Computed properties of CsSnClI2 (P4/mmm)

CsSnClI2 was modelled from CsPbClI2 (P4/mmm; itself made from CsPbI3 by substitution) by replacing Pb by Sn.

Method
The geometry is from PBE (VASP, 450 eV cutoff) under symmetry constraints. Single-point runs followed with the hybrid HSE06@PBE (GPAW). Values from the machine-learned potential MACE-MPA-0 follow a separate relaxation.

Computing times, on virtual CPUs of a shared server
Method | k-points | One run
PBE (VASP) | 4×4×5 | not given
HSE06@PBE (GPAW) | 3×3×3 | 44 s on 2 CPUs
MACE-MPA-0 | n/a | under 1 s on 1 CPU
One run is the wall time to compute the 5-atom cell from scratch, at fixed geometry with those k-points, plus any analysis of its bands, orbitals and charges, which differs between methods.

A machine-learned potential finds that this structure, once disturbed, distorts and gains at least 16 meV per atom. Spin-orbit coupling is left out of the properties listed below, though the crystal holds I. The formation energy's elemental references include the I2 molecule.

Structure
data_CsSnClI2
_symmetry_space_group_name_H-M 'P4/mmm'
_symmetry_Int_Tables_number 123
_cell_length_a 6.356
_cell_length_b 6.356
_cell_length_c 5.569
_cell_angle_alpha 90
_cell_angle_beta 90
_cell_angle_gamma 90
loop_
_atom_site_label
_atom_site_fract_x
_atom_site_fract_y
_atom_site_fract_z
Cl1 0 0 0.5
I1 0 0.5 0
Cs1 0.5 0.5 0.5
Sn1 0 0 0

Cs has 8 I at 4.23 Å; Sn has 2 Cl at 2.78 and 4 I at 3.18 Å.

Properties
Property | Method and value
Band gap (eV) | PBE gives 0.50, HSE06@PBE gives 0.83
Formation energy (eV/atom) | PBE gives −1.193, MACE-MPA-0 gives −1.262
Volume per atom (Å³) | PBE gives 44.99, MACE-MPA-0 gives 44.64
Bulk modulus (GPa) | MACE-MPA-0 gives 18
Harmonic-mean electron mass (m_e) | PBE gives 0.106
Harmonic-mean hole mass (m_e) | PBE gives 0.06

In PBE the gap is direct; the valence edge is mainly Sn s and I p; the conduction edge is mainly Sn p.

Stability
At 0 K, MACE-MPA-0 finds it unstable, with imaginary vibration at the zone centre (down to 80i cm⁻¹).